Relaxed structures: C5H11NO2

Hydrostatic pressure was applied to C5H11NO2. The atoms and the lattice relaxed at each pressure.

C5H11NO2 (P21/c), relaxed in r2SCAN+D3(BJ):
{"group": "P2_1/c", "cell": {"a": 5.167, "b": 9.396, "c": 13.046, "beta": 99.39}, "sites": [["C", "4e", 0.011, 0.5809, 0.8546], ["C", "4e", 0.0373, 0.1772, 0.9172], ["C", "4e", 0.1722, 0.1322, 0.8274], ["C", "4e", 0.3124, 0.5091, 0.3497], ["C", "4e", 0.3518, 0.25, 0.3014], ["H", "4e", 0.0634, 0.7216, 0.0996], ["H", "4e", 0.1054, 0.5975, 0.5681], ["H", "4e", 0.1774, 0.591, 0.3681], ["H", "4e", 0.1827, 0.1902, 0.9873], ["H", "4e", 0.2325, 0.5343, 0.9925], ["H", "4e", 0.2356, 0.1585, 0.2698], ["H", "4e", 0.4011, 0.5436, 0.2841], ["H", "4e", 0.41, 0.5825, 0.8941], ["H", "4e", 0.4674, 0.0033, 0.9166], ["H", "4e", 0.4757, 0.2157, 0.7465], ["H", "4e", 0.478, 0.2158, 0.3724], ["N", "4e", 0.238, 0.5775, 0.9214], ["O", "4e", 0.0501, 0.6145, 0.7585], ["O", "4e", 0.2049, 0.0568, 0.6203]]}

C5H11NO2 (P21/c), relaxed in rVV10:
{"group": "P2_1/c", "cell": {"a": 5.149, "b": 9.367, "c": 13.109, "beta": 99.19}, "sites": [["C", "4e", 0.0112, 0.5816, 0.8548], ["C", "4e", 0.0356, 0.1778, 0.9187], ["C", "4e", 0.1737, 0.1329, 0.8289], ["C", "4e", 0.3159, 0.5097, 0.351], ["C", "4e", 0.3535, 0.2478, 0.3023], ["H", "4e", 0.0691, 0.721, 0.0986], ["H", "4e", 0.1063, 0.5963, 0.5659], ["H", "4e", 0.1799, 0.5929, 0.3692], ["H", "4e", 0.1817, 0.1926, 0.9887], ["H", "4e", 0.2339, 0.5363, 0.9935], ["H", "4e", 0.2356, 0.1558, 0.2703], ["H", "4e", 0.4068, 0.5441, 0.2854], ["H", "4e", 0.4147, 0.5854, 0.8949], ["H", "4e", 0.4718, 0.0027, 0.9182], ["H", "4e", 0.4793, 0.2175, 0.7473], ["H", "4e", 0.481, 0.2125, 0.373], ["N", "4e", 0.2397, 0.5804, 0.922], ["O", "4e", 0.0522, 0.6144, 0.7578], ["O", "4e", 0.2081, 0.0563, 0.6201]]}

C5H11NO2 (P21/c), relaxed in r2SCAN+D3(BJ)-ATM:
{"group": "P2_1/c", "cell": {"a": 5.188, "b": 9.466, "c": 13.085, "beta": 99.23}, "sites": [["C", "4e", 0.0103, 0.58, 0.8547], ["C", "4e", 0.037, 0.1768, 0.9161], ["C", "4e", 0.1716, 0.1318, 0.8265], ["C", "4e", 0.3105, 0.5087, 0.3489], ["C", "4e", 0.3512, 0.2485, 0.8005], ["H", "4e", 0.0626, 0.7225, 0.1007], ["H", "4e", 0.1057, 0.598, 0.5692], ["H", "4e", 0.1753, 0.5897, 0.3672], ["H", "4e", 0.1814, 0.1896, 0.9858], ["H", "4e", 0.231, 0.533, 0.992], ["H", "4e", 0.2362, 0.1603, 0.2696], ["H", "4e", 0.3994, 0.5433, 0.2836], ["H", "4e", 0.4077, 0.5808, 0.8936], ["H", "4e", 0.4642, 0.0034, 0.9156], ["H", "4e", 0.4737, 0.2144, 0.7453], ["H", "4e", 0.4778, 0.2183, 0.3711], ["N", "4e", 0.2364, 0.5757, 0.921], ["O", "4e", 0.0493, 0.6142, 0.759], ["O", "4e", 0.2047, 0.0562, 0.62]]}

C5H11NO2 (P21/c), relaxed in HSE06+D3(BJ):
{"group": "P2_1/c", "cell": {"a": 5.197, "b": 9.679, "c": 13.103, "beta": 98.75}, "sites": [["C", "4e", 0.0055, 0.5772, 0.8547], ["C", "4e", 0.0365, 0.1727, 0.9141], ["C", "4e", 0.1721, 0.1296, 0.8246], ["C", "4e", 0.3139, 0.5064, 0.3479], ["C", "4e", 0.3497, 0.2446, 0.7991], ["H", "4e", 0.0669, 0.7302, 0.1027], ["H", "4e", 0.1024, 0.5941, 0.5702], ["H", "4e", 0.1797, 0.1871, 0.9832], ["H", "4e", 0.1798, 0.5867, 0.3653], ["H", "4e", 0.2262, 0.5308, 0.9908], ["H", "4e", 0.2346, 0.1656, 0.2702], ["H", "4e", 0.4011, 0.5776, 0.892], ["H", "4e", 0.4077, 0.5398, 0.2836], ["H", "4e", 0.4632, 0.0065, 0.9152], ["H", "4e", 0.4701, 0.2132, 0.7424], ["H", "4e", 0.4776, 0.2245, 0.3691], ["N", "4e", 0.2303, 0.5716, 0.9196], ["O", "4e", 0.0435, 0.6113, 0.7597], ["O", "4e", 0.208, 0.0543, 0.6194]]}

C5H11NO2 (P21/c), at 2 GPa, relaxed in r2SCAN+D3(BJ):
{"group": "P2_1/c", "cell": {"a": 5.037, "b": 8.711, "c": 12.802, "beta": 101.12}, "sites": [["C", "4e", 0.0163, 0.5821, 0.8533], ["C", "4e", 0.0374, 0.1755, 0.9249], ["C", "4e", 0.1722, 0.1234, 0.8352], ["C", "4e", 0.2948, 0.5348, 0.3561], ["C", "4e", 0.3723, 0.2433, 0.8136], ["H", "4e", 0.0517, 0.7116, 0.0922], ["H", "4e", 0.1211, 0.5958, 0.564], ["H", "4e", 0.1467, 0.6152, 0.3757], ["H", "4e", 0.1868, 0.1827, 0.9987], ["H", "4e", 0.2415, 0.5382, 0.9976], ["H", "4e", 0.2651, 0.1569, 0.2754], ["H", "4e", 0.3698, 0.5767, 0.2875], ["H", "4e", 0.4256, 0.5884, 0.8988], ["H", "4e", 0.4639, 0.5299, 0.4233], ["H", "4e", 0.4927, 0.6993, 0.7356], ["H", "4e", 0.4937, 0.2197, 0.3891], ["N", "4e", 0.2484, 0.5825, 0.9247], ["O", "4e", 0.0573, 0.6136, 0.7557], ["O", "4e", 0.2071, 0.0564, 0.6241]]}

C5H11NO2 (P21/c), at 2 GPa, relaxed in rVV10:
{"group": "P2_1/c", "cell": {"a": 5.037, "b": 8.741, "c": 12.883, "beta": 101.05}, "sites": [["C", "4e", 0.0147, 0.5822, 0.8531], ["C", "4e", 0.0407, 0.1753, 0.9264], ["C", "4e", 0.1772, 0.124, 0.8365], ["C", "4e", 0.3047, 0.5337, 0.3572], ["C", "4e", 0.3747, 0.2457, 0.8138], ["H", "4e", 0.052, 0.7121, 0.0908], ["H", "4e", 0.1168, 0.5941, 0.5621], ["H", "4e", 0.1591, 0.616, 0.3778], ["H", "4e", 0.1911, 0.1838, 0.0001], ["H", "4e", 0.242, 0.5396, 0.9978], ["H", "4e", 0.2643, 0.1547, 0.2759], ["H", "4e", 0.3796, 0.575, 0.2883], ["H", "4e", 0.4275, 0.5902, 0.8987], ["H", "4e", 0.4765, 0.5273, 0.4238], ["H", "4e", 0.49, 0.7024, 0.7361], ["H", "4e", 0.4985, 0.2165, 0.3888], ["N", "4e", 0.2484, 0.5845, 0.9246], ["O", "4e", 0.0564, 0.6126, 0.7547], ["O", "4e", 0.2108, 0.0557, 0.624]]}

C5H11NO2 (P21/c), at 2 GPa, relaxed in r2SCAN+D3(BJ)-ATM:
{"group": "P2_1/c", "cell": {"a": 5.049, "b": 8.737, "c": 12.82, "beta": 101.06}, "sites": [["C", "4e", 0.0156, 0.5816, 0.8532], ["C", "4e", 0.0373, 0.1749, 0.9246], ["C", "4e", 0.1721, 0.123, 0.835], ["C", "4e", 0.2942, 0.5348, 0.3559], ["C", "4e", 0.3721, 0.2425, 0.8136], ["H", "4e", 0.0516, 0.7124, 0.0925], ["H", "4e", 0.121, 0.5954, 0.5644], ["H", "4e", 0.1461, 0.615, 0.3752], ["H", "4e", 0.186, 0.1821, 0.9983], ["H", "4e", 0.2406, 0.5379, 0.9973], ["H", "4e", 0.2655, 0.1576, 0.2759], ["H", "4e", 0.3697, 0.5764, 0.2875], ["H", "4e", 0.4241, 0.5877, 0.8985], ["H", "4e", 0.4623, 0.53, 0.4232], ["H", "4e", 0.4935, 0.6988, 0.7358], ["H", "4e", 0.4935, 0.221, 0.3891], ["N", "4e", 0.2473, 0.5819, 0.9244], ["O", "4e", 0.0565, 0.6134, 0.7557], ["O", "4e", 0.2072, 0.056, 0.6241]]}

C5H11NO2 (P21/c), at 2 GPa, relaxed in HSE06+D3(BJ):
{"group": "P2_1/c", "cell": {"a": 5.042, "b": 8.819, "c": 12.8, "beta": 100.86}, "sites": [["C", "4e", 0.0124, 0.581, 0.8532], ["C", "4e", 0.0396, 0.1731, 0.9239], ["C", "4e", 0.1738, 0.1227, 0.8338], ["C", "4e", 0.3005, 0.5321, 0.3555], ["C", "4e", 0.3722, 0.2419, 0.8128], ["H", "4e", 0.0517, 0.7159, 0.0929], ["H", "4e", 0.1168, 0.5935, 0.5644], ["H", "4e", 0.1553, 0.613, 0.3758], ["H", "4e", 0.1888, 0.181, 0.9972], ["H", "4e", 0.2386, 0.5382, 0.9967], ["H", "4e", 0.2647, 0.1588, 0.2763], ["H", "4e", 0.377, 0.5734, 0.2872], ["H", "4e", 0.4206, 0.5874, 0.8974], ["H", "4e", 0.4689, 0.5253, 0.4224], ["H", "4e", 0.4941, 0.7003, 0.7377], ["H", "4e", 0.4949, 0.2231, 0.3881], ["N", "4e", 0.244, 0.5814, 0.9236], ["O", "4e", 0.0514, 0.6121, 0.7559], ["O", "4e", 0.2088, 0.0554, 0.6234]]}

C5H11NO2 (P21/c), at 4 GPa, relaxed in r2SCAN+D3(BJ):
{"group": "P2_1/c", "cell": {"a": 4.947, "b": 8.445, "c": 12.638, "beta": 101.77}, "sites": [["C", "4e", 0.0178, 0.5828, 0.8526], ["C", "4e", 0.0394, 0.1772, 0.9288], ["C", "4e", 0.1745, 0.1231, 0.8383], ["C", "4e", 0.296, 0.5406, 0.359], ["C", "4e", 0.3792, 0.2453, 0.8168], ["H", "4e", 0.0494, 0.706, 0.089], ["H", "4e", 0.1236, 0.5961, 0.5609], ["H", "4e", 0.1448, 0.6214, 0.3802], ["H", "4e", 0.192, 0.184, 0.004], ["H", "4e", 0.2448, 0.5383, 0.0001], ["H", "4e", 0.2712, 0.1528, 0.2757], ["H", "4e", 0.3656, 0.585, 0.2889], ["H", "4e", 0.4337, 0.5907, 0.9009], ["H", "4e", 0.4724, 0.5369, 0.4263], ["H", "4e", 0.4814, 0.6979, 0.7309], ["H", "4e", 0.4997, 0.7147, 0.1064], ["N", "4e", 0.253, 0.5836, 0.9262], ["O", "4e", 0.0604, 0.6139, 0.7541], ["O", "4e", 0.211, 0.0567, 0.6261]]}

C5H11NO2 (P21/c), at 4 GPa, relaxed in rVV10:
{"group": "P2_1/c", "cell": {"a": 4.958, "b": 8.479, "c": 12.73, "beta": 101.57}, "sites": [["C", "4e", 0.0168, 0.5825, 0.8525], ["C", "4e", 0.0406, 0.1766, 0.9297], ["C", "4e", 0.1777, 0.123, 0.8394], ["C", "4e", 0.3029, 0.5403, 0.3599], ["C", "4e", 0.3804, 0.2465, 0.8169], ["H", "4e", 0.0506, 0.7069, 0.0881], ["H", "4e", 0.1219, 0.5945, 0.5596], ["H", "4e", 0.1538, 0.6229, 0.3816], ["H", "4e", 0.1934, 0.1843, 0.0049], ["H", "4e", 0.2449, 0.539, 0], ["H", "4e", 0.2702, 0.1518, 0.2759], ["H", "4e", 0.3731, 0.5842, 0.2895], ["H", "4e", 0.4352, 0.5918, 0.9006], ["H", "4e", 0.4795, 0.6995, 0.7311], ["H", "4e", 0.481, 0.5355, 0.4265], ["H", "4e", 0.4974, 0.7127, 0.1067], ["N", "4e", 0.2528, 0.5848, 0.926], ["O", "4e", 0.0605, 0.6124, 0.7533], ["O", "4e", 0.2139, 0.0561, 0.6259]]}

C5H11NO2 (P21/c), at 4 GPa, relaxed in r2SCAN+D3(BJ)-ATM:
{"group": "P2_1/c", "cell": {"a": 4.958, "b": 8.464, "c": 12.655, "beta": 101.72}, "sites": [["C", "4e", 0.0174, 0.5824, 0.8526], ["C", "4e", 0.039, 0.1768, 0.9284], ["C", "4e", 0.1742, 0.1226, 0.8381], ["C", "4e", 0.2949, 0.5408, 0.3589], ["C", "4e", 0.3791, 0.2445, 0.8169], ["H", "4e", 0.0496, 0.7067, 0.0893], ["H", "4e", 0.1238, 0.5959, 0.5612], ["H", "4e", 0.1431, 0.6214, 0.3794], ["H", "4e", 0.1911, 0.1836, 0.0036], ["H", "4e", 0.2441, 0.538, 0.9998], ["H", "4e", 0.2717, 0.1535, 0.276], ["H", "4e", 0.3655, 0.585, 0.289], ["H", "4e", 0.4325, 0.5902, 0.9007], ["H", "4e", 0.4699, 0.5375, 0.4263], ["H", "4e", 0.4818, 0.6972, 0.7308], ["H", "4e", 0.4999, 0.216, 0.3937], ["N", "4e", 0.2522, 0.5831, 0.926], ["O", "4e", 0.06, 0.6137, 0.7543], ["O", "4e", 0.2109, 0.0565, 0.626]]}

C5H11NO2 (P21/c), at 4 GPa, relaxed in HSE06+D3(BJ):
{"group": "P2_1/c", "cell": {"a": 4.947, "b": 8.51, "c": 12.626, "beta": 101.51}, "sites": [["C", "4e", 0.0152, 0.5817, 0.8525], ["C", "4e", 0.0407, 0.175, 0.928], ["C", "4e", 0.1752, 0.1219, 0.8372], ["C", "4e", 0.3001, 0.5392, 0.3587], ["C", "4e", 0.3791, 0.2437, 0.8163], ["H", "4e", 0.0496, 0.7095, 0.0894], ["H", "4e", 0.1209, 0.594, 0.561], ["H", "4e", 0.1515, 0.6207, 0.3805], ["H", "4e", 0.1934, 0.1823, 0.0029], ["H", "4e", 0.2429, 0.5385, 0.9993], ["H", "4e", 0.2712, 0.1544, 0.2766], ["H", "4e", 0.3712, 0.5833, 0.2887], ["H", "4e", 0.4303, 0.5897, 0.8995], ["H", "4e", 0.4761, 0.5337, 0.4256], ["H", "4e", 0.4822, 0.6981, 0.7324], ["H", "4e", 0.4988, 0.7183, 0.1069], ["N", "4e", 0.2499, 0.5828, 0.9252], ["O", "4e", 0.0558, 0.6122, 0.7541], ["O", "4e", 0.2117, 0.0558, 0.6254]]}

C5H11NO2 (P21/c), at 6 GPa, relaxed in r2SCAN+D3(BJ):
{"group": "P2_1/c", "cell": {"a": 4.887, "b": 8.247, "c": 12.518, "beta": 102.1}, "sites": [["C", "4e", 0.0168, 0.5813, 0.8518], ["C", "4e", 0.0378, 0.1765, 0.9315], ["C", "4e", 0.1749, 0.1203, 0.841], ["C", "4e", 0.2914, 0.5484, 0.3613], ["C", "4e", 0.3853, 0.2436, 0.8206], ["H", "4e", 0.0504, 0.704, 0.0872], ["H", "4e", 0.1291, 0.5945, 0.5589], ["H", "4e", 0.1311, 0.6289, 0.3787], ["H", "4e", 0.1911, 0.1832, 0.0081], ["H", "4e", 0.2438, 0.5359, 0.0018], ["H", "4e", 0.279, 0.1522, 0.2776], ["H", "4e", 0.3666, 0.5931, 0.2915], ["H", "4e", 0.4365, 0.5897, 0.9022], ["H", "4e", 0.4644, 0.5494, 0.4317], ["H", "4e", 0.4716, 0.6934, 0.7255], ["H", "4e", 0.4955, 0.7151, 0.1012], ["N", "4e", 0.2532, 0.5812, 0.9271], ["O", "4e", 0.0623, 0.6125, 0.7529], ["O", "4e", 0.2167, 0.0559, 0.6284]]}

C5H11NO2 (P21/c), at 6 GPa, relaxed in rVV10:
{"group": "P2_1/c", "cell": {"a": 4.895, "b": 8.303, "c": 12.613, "beta": 101.95}, "sites": [["C", "4e", 0.018, 0.5829, 0.8521], ["C", "4e", 0.0404, 0.1779, 0.9319], ["C", "4e", 0.1783, 0.1229, 0.8412], ["C", "4e", 0.3032, 0.5439, 0.3616], ["C", "4e", 0.3837, 0.2481, 0.8185], ["H", "4e", 0.0509, 0.7032, 0.0865], ["H", "4e", 0.1253, 0.5947, 0.558], ["H", "4e", 0.1519, 0.6268, 0.3841], ["H", "4e", 0.1949, 0.1854, 0.0082], ["H", "4e", 0.2462, 0.5383, 0.0019], ["H", "4e", 0.2729, 0.1491, 0.2753], ["H", "4e", 0.3706, 0.5893, 0.2902], ["H", "4e", 0.4405, 0.5931, 0.9023], ["H", "4e", 0.4726, 0.6986, 0.7282], ["H", "4e", 0.4856, 0.5399, 0.4284], ["H", "4e", 0.4949, 0.7088, 0.1042], ["N", "4e", 0.2555, 0.5848, 0.9273], ["O", "4e", 0.0636, 0.6124, 0.7525], ["O", "4e", 0.2171, 0.0565, 0.6274]]}

C5H11NO2 (P21/c), at 6 GPa, relaxed in r2SCAN+D3(BJ)-ATM:
{"group": "P2_1/c", "cell": {"a": 4.894, "b": 8.267, "c": 12.531, "beta": 102.06}, "sites": [["C", "4e", 0.0168, 0.5814, 0.8518], ["C", "4e", 0.0378, 0.1763, 0.9313], ["C", "4e", 0.1748, 0.1204, 0.8408], ["C", "4e", 0.2914, 0.5479, 0.3611], ["C", "4e", 0.3848, 0.2435, 0.8204], ["H", "4e", 0.0502, 0.7043, 0.0873], ["H", "4e", 0.1288, 0.5946, 0.5591], ["H", "4e", 0.1315, 0.6284, 0.3784], ["H", "4e", 0.1909, 0.183, 0.0077], ["H", "4e", 0.2437, 0.5361, 0.0016], ["H", "4e", 0.2786, 0.1524, 0.2777], ["H", "4e", 0.3668, 0.5924, 0.2914], ["H", "4e", 0.436, 0.5896, 0.902], ["H", "4e", 0.464, 0.5488, 0.4314], ["H", "4e", 0.4724, 0.6936, 0.7259], ["H", "4e", 0.4958, 0.7155, 0.1015], ["N", "4e", 0.2529, 0.5813, 0.9269], ["O", "4e", 0.062, 0.6126, 0.753], ["O", "4e", 0.2163, 0.0558, 0.6282]]}

C5H11NO2 (P21/c), at 6 GPa, relaxed in HSE06+D3(BJ):
{"group": "P2_1/c", "cell": {"a": 4.879, "b": 8.304, "c": 12.497, "beta": 101.82}, "sites": [["C", "4e", 0.0158, 0.5813, 0.8519], ["C", "4e", 0.0394, 0.1751, 0.9308], ["C", "4e", 0.1755, 0.1204, 0.8397], ["C", "4e", 0.298, 0.5454, 0.3607], ["C", "4e", 0.3839, 0.2438, 0.8192], ["H", "4e", 0.0503, 0.7064, 0.0873], ["H", "4e", 0.1262, 0.5932, 0.5589], ["H", "4e", 0.1434, 0.6275, 0.3805], ["H", "4e", 0.1934, 0.1821, 0.007], ["H", "4e", 0.2439, 0.5371, 0.0011], ["H", "4e", 0.2764, 0.1524, 0.2774], ["H", "4e", 0.3718, 0.5898, 0.2904], ["H", "4e", 0.4355, 0.5897, 0.9008], ["H", "4e", 0.4734, 0.6955, 0.7281], ["H", "4e", 0.4742, 0.5428, 0.4295], ["H", "4e", 0.4954, 0.7162, 0.1027], ["N", "4e", 0.2523, 0.5818, 0.9262], ["O", "4e", 0.0588, 0.6116, 0.753], ["O", "4e", 0.2159, 0.0557, 0.6271]]}
